Relaxed structures: AlB5N3P3

In AlB5N3P3, every P atom was replaced by As or Sb. Each began in the structure of AlB5N3P3, and the atoms and the lattice relaxed within its symmetry.

AlB5N3As3 (C2), held on the lattice of AlB5N3P3, relaxed in PBE+D3(BJ) (VASP):
{"group": "C2", "cell": {"a": 8.376, "b": 4.82, "c": 8.733, "beta": 99.36}, "sites": [["Al", "2a", 0, 0.3497, 0], ["As", "2b", 0, 0.3075, 0.5], ["As", "4c", 0.2225, 0.5621, 0.1564], ["B", "2b", 0, 0.914, 0.5], ["B", "4c", 0.1525, 0.8569, 0.9885], ["B", "4c", 0.1964, 0.5041, 0.4973], ["N", "2a", 0, 0.9673, 0], ["N", "4c", 0.1662, 0.8076, 0.4995]]}
